Relaxed structures: HfWN2

A uniaxial stress strained HfWN2 along [1-100]. Positive strain is tensile. The atoms and the rest of the lattice relaxed, so that the only stress is the imposed one.

HfWN2 (P-6m2), unstable to distortion according to a learned potential, relaxed in r2SCAN (VASP):
{"group": "P-6m2", "cell": {"a": 3.15, "c": 10.255}, "sites": [["Hf", "2i", "2/3", "1/3", 0.3592], ["N", "1d", "1/3", "2/3", 0.5], ["N", "1e", "2/3", "1/3", 0], ["N", "2g", 0, 0, 0.2449], ["W", "2h", "1/3", "2/3", 0.1301]]}

HfWN2 (P-6m2), unstable to distortion according to a learned potential, relaxed in PBEsol (VASP):
{"group": "P-6m2", "cell": {"a": 3.109, "c": 10.335}, "sites": [["Hf", "2i", "2/3", "1/3", 0.3612], ["N", "1d", "1/3", "2/3", 0.5], ["N", "1e", "2/3", "1/3", 0], ["N", "2g", 0, 0, 0.2428], ["W", "2h", "1/3", "2/3", 0.1306]]}

HfWN2 (P-6m2), -3% uniaxial strain along [1-100], relaxed in r2SCAN (VASP):
{"group": "Amm2", "cell": {"a": 10.335, "b": 3.193, "c": 5.292}, "sites": [["Hf", "4c", 0.3602, 0, 0.6611], ["N", "2a", 0, 0, 0.6764], ["N", "2b", 0.5, 0, 0.3269], ["N", "4c", 0.2448, 0, 0.9992], ["W", "4c", 0.1298, 0, 0.3381]]}

HfWN2 (P-6m2), -3% uniaxial strain along [1-100], relaxed in PBEsol (VASP):
{"group": "Amm2", "cell": {"a": 10.564, "b": 3.102, "c": 5.223}, "sites": [["Hf", "4c", 0.3645, 0, 0.6625], ["N", "2a", 0, 0, 0.674], ["N", "2b", 0.5, 0, 0.3273], ["N", "4c", 0.2431, 0, 0.9999], ["W", "4c", 0.1291, 0, 0.3369]]}

HfWN2 (P-6m2), -1.5% uniaxial strain along [1-100], relaxed in r2SCAN (VASP):
{"group": "Amm2", "cell": {"a": 10.304, "b": 3.168, "c": 5.374}, "sites": [["Hf", "4c", 0.3599, 0, 0.6641], ["N", "2a", 0, 0, 0.671], ["N", "2b", 0.5, 0, 0.3306], ["N", "4c", 0.245, 0, 0.9996], ["W", "4c", 0.1299, 0, 0.3355]]}

HfWN2 (P-6m2), -1.5% uniaxial strain along [1-100], relaxed in PBEsol (VASP):
{"group": "Amm2", "cell": {"a": 10.417, "b": 3.114, "c": 5.304}, "sites": [["Hf", "4c", 0.3623, 0, 0.6646], ["N", "2a", 0, 0, 0.6707], ["N", "2b", 0.5, 0, 0.3304], ["N", "4c", 0.2428, 0, 0.9998], ["W", "4c", 0.1303, 0, 0.3351]]}

HfWN2 (P-6m2), +1.5% uniaxial strain along [1-100], relaxed in r2SCAN (VASP):
{"group": "Amm2", "cell": {"a": 10.204, "b": 3.135, "c": 5.538}, "sites": [["Hf", "4c", 0.3585, 0, 0.3308], ["N", "2a", 0, 0, 0.3371], ["N", "2b", 0.5, 0, 0.6645], ["N", "4c", 0.2447, 0, 0.9996], ["W", "4c", 0.1304, 0, 0.6687]]}

HfWN2 (P-6m2), +1.5% uniaxial strain along [1-100], relaxed in PBEsol (VASP):
{"group": "Amm2", "cell": {"a": 10.268, "b": 3.1, "c": 5.465}, "sites": [["Hf", "4c", 0.3603, 0, 0.3314], ["N", "2a", 0, 0, 0.3369], ["N", "2b", 0.5, 0, 0.6642], ["N", "4c", 0.2427, 0, 0.9998], ["W", "4c", 0.1307, 0, 0.6683]]}

HfWN2 (P-6m2), +3% uniaxial strain along [1-100], relaxed in r2SCAN (VASP):
{"group": "Amm2", "cell": {"a": 10.15, "b": 3.119, "c": 5.62}, "sites": [["Hf", "4c", 0.3577, 0, 0.3285], ["N", "2a", 0, 0, 0.3404], ["N", "2b", 0.5, 0, 0.663], ["N", "4c", 0.2444, 0, 0.9991], ["W", "4c", 0.1306, 0, 0.6707]]}

HfWN2 (P-6m2), +3% uniaxial strain along [1-100], relaxed in PBEsol (VASP):
{"group": "Amm2", "cell": {"a": 10.207, "b": 3.089, "c": 5.546}, "sites": [["Hf", "4c", 0.3595, 0, 0.3292], ["N", "2a", 0, 0, 0.3403], ["N", "2b", 0.5, 0, 0.662], ["N", "4c", 0.2424, 0, 0.9995], ["W", "4c", 0.1309, 0, 0.6701]]}

HfWN2 (P-6m2), +3% uniaxial strain along [1-100], other dimensions held, relaxed in r2SCAN (VASP):
{"group": "Amm2", "cell": {"a": 10.257, "b": 3.15, "c": 5.62}, "sites": [["Hf", "4c", 0.3575, 0, 0.3295], ["N", "2a", 0, 0, 0.3385], ["N", "2b", 0.5, 0, 0.6645], ["N", "4c", 0.2447, 0, 0.9993], ["W", "4c", 0.1303, 0, 0.6697]]}

HfWN2 (P-6m2), +3% uniaxial strain along [1-100], other dimensions held, relaxed in PBEsol (VASP):
{"group": "Amm2", "cell": {"a": 10.336, "b": 3.109, "c": 5.546}, "sites": [["Hf", "4c", 0.3596, 0, 0.3299], ["N", "2a", 0, 0, 0.339], ["N", "2b", 0.5, 0, 0.6632], ["N", "4c", 0.2424, 0, 0.9996], ["W", "4c", 0.1307, 0, 0.6694]]}
